Ge3SSeTe4 (P3m1)

Ge3SSeTe4 was built from Hf3SSeTe4 (P3m1; itself made from HfTe2 by substitution) by replacing Hf by Ge.

We optimised the atoms and lattice with plane-wave rVV10 in our DFT code, keeping the symmetry. We then ran the hybrid HSE06 (our DFT code) and the hybrid HISS (our DFT code) on the result. For comparison we relaxed it with BEEF-vdW (VASP).

Computing times, on virtual CPUs of a shared AMD EPYC server
Method | k-points | One run
rVV10 (our DFT code) | 11×11×2 | 76 s on 1 CPU
BEEF-vdW (VASP) | 11×11×2 | not given
HSE06 (our DFT code) | 10×10×2 | 2.6 min on 8 CPUs
HISS (our DFT code) | 10×10×2 | 2.3 min on 8 CPUs
One run is the wall time to compute the 9-atom cell from scratch, at fixed geometry with those k-points, plus any analysis of its bands, orbitals and charges, which differs between methods.

The formation energy's elemental references include the S8 molecule. HSE06 tends to make a metal's bands too wide and its moments too large, so a GGA is often nearer to measurement. HISS tends to make a metal's bands too wide and its moments too large, so a GGA is often nearer to measurement. HISS is a doubly range-separated hybrid on PBE, with exact exchange only at middle range. BEEF-vdW is a GGA with nonlocal correlation for dispersion forces, fitted with surface chemistry in mind. The density of states is a broadened average over interpolated bands, and can be 20% or more from the value at the Fermi level itself. The geometry comes from the rVV10 functional, which tends to make lattice constants too large, by up to about 3%.

Property | Method and value
Formation energy (eV/atom) | rVV10 gives 0.011, BEEF-vdW gives 0.036
Volume per atom (Å³) | rVV10 gives 27.62, BEEF-vdW gives 29.50
Density of states at E_F (states/eV per atom) | rVV10 gives 0.67, HSE06 gives 0.55, HISS gives 0.52, BEEF-vdW gives 0.61
Highest phonon at Γ (cm⁻¹) | rVV10 gives 281

It has no band gap in rVV10, and the states at the Fermi level are mainly Te p. It has none in HSE06 or HISS either. r2SCAN+rVV10 in our DFT code has no result, as its relaxation didn't settle in 14 steps.

At 0 K, rVV10 finds a vibration that is very soft or unstable.

The crystal is trigonal (P3m1). Its primitive cell in extended XYZ format, in Å:
9
Lattice="3.797 0 0 -1.8985 3.2883 0 0 0 19.9117" pbc="T T T"
S 0 2.192 1.774
Se 1.898 1.096 11.47
Te 1.898 1.096 4.741
Te 0 2.192 8.465
Te 0 2.192 15.492
Te 1.898 1.096 17.727
Ge 0 0 0.492
Ge 0 0 6.571
Ge 0 0 12.916